Relaxed structures: AgAu7

One point defect at a time was put into AgAu7: Ag vacancy; Au vacancy (next to 2 Ag and 10 Au); Au vacancy (next to 12 Au). The perfect cell has 32 atoms. Its lattice was held, and the atoms relaxed.

A neutral Ag vacancy in AgAu7 (Fm-3m), 32-atom cell, relaxed in r2SCAN:
{"group": "Pm-3m", "cell": {"a": 8.241}, "sites": [["Ag", "3c", 0, 0.5, 0.5], ["Au", "1b", 0.5, 0.5, 0.5], ["Au", "3d", 0, 0, 0.5], ["Au", "12i", 0, 0.246, 0.246], ["Au", "12j", 0.2493, 0.2493, 0.5]]}

A neutral Ag vacancy in AgAu7 (Fm-3m), 32-atom cell, relaxed in PBE:
{"group": "Pm-3m", "cell": {"a": 8.309}, "sites": [["Ag", "3c", 0, 0.5, 0.5], ["Au", "1b", 0.5, 0.5, 0.5], ["Au", "3d", 0, 0, 0.5], ["Au", "12i", 0, 0.2462, 0.2462], ["Au", "12j", 0.2493, 0.2493, 0.5]]}

A neutral Au vacancy (next to 2 Ag and 10 Au) in AgAu7 (Fm-3m), 32-atom cell, relaxed in r2SCAN:
{"group": "Cmmm", "cell": {"a": 11.654, "b": 11.654, "c": 8.241}, "sites": [["Ag", "4g", 0.2451, 0, 0], ["Ag", "4j", 0, 0.2503, 0.5], ["Au", "2b", 0, 0.5, 0], ["Au", "2c", 0, 0.5, 0.5], ["Au", "2d", 0, 0, 0.5], ["Au", "4e", 0.25, 0.25, 0], ["Au", "4f", 0.25, 0.25, 0.5], ["Au", "4h", 0.2499, 0, 0.5], ["Au", "4i", 0, 0.2436, 0], ["Au", "16r", 0.1225, 0.1227, 0.2465], ["Au", "16r", 0.1255, 0.3744, 0.2485]]}

A neutral Au vacancy (next to 2 Ag and 10 Au) in AgAu7 (Fm-3m), 32-atom cell, relaxed in PBE:
{"group": "Cmmm", "cell": {"a": 11.751, "b": 11.751, "c": 8.309}, "sites": [["Ag", "4g", 0.2453, 0, 0], ["Ag", "4j", 0, 0.2503, 0.5], ["Au", "2b", 0, 0.5, 0], ["Au", "2c", 0, 0.5, 0.5], ["Au", "2d", 0, 0, 0.5], ["Au", "4e", 0.25, 0.25, 0], ["Au", "4f", 0.25, 0.25, 0.5], ["Au", "4h", 0.2498, 0, 0.5], ["Au", "4i", 0, 0.244, 0], ["Au", "16r", 0.1227, 0.1229, 0.2468], ["Au", "16r", 0.1255, 0.3745, 0.2486]]}

A neutral Au vacancy (next to 12 Au) in AgAu7 (Fm-3m), 32-atom cell, relaxed in r2SCAN:
{"group": "Pm-3m", "cell": {"a": 8.241}, "sites": [["Ag", "1a", 0, 0, 0], ["Ag", "3c", 0, 0.5, 0.5], ["Au", "3d", 0, 0, 0.5], ["Au", "12i", 0, 0.251, 0.251], ["Au", "12j", 0.2554, 0.2554, 0.5]]}

A neutral Au vacancy (next to 12 Au) in AgAu7 (Fm-3m), 32-atom cell, relaxed in PBE:
{"group": "Pm-3m", "cell": {"a": 8.309}, "sites": [["Ag", "1a", 0, 0, 0], ["Ag", "3c", 0, 0.5, 0.5], ["Au", "3d", 0, 0, 0.5], ["Au", "12i", 0, 0.2509, 0.2509], ["Au", "12j", 0.255, 0.255, 0.5]]}
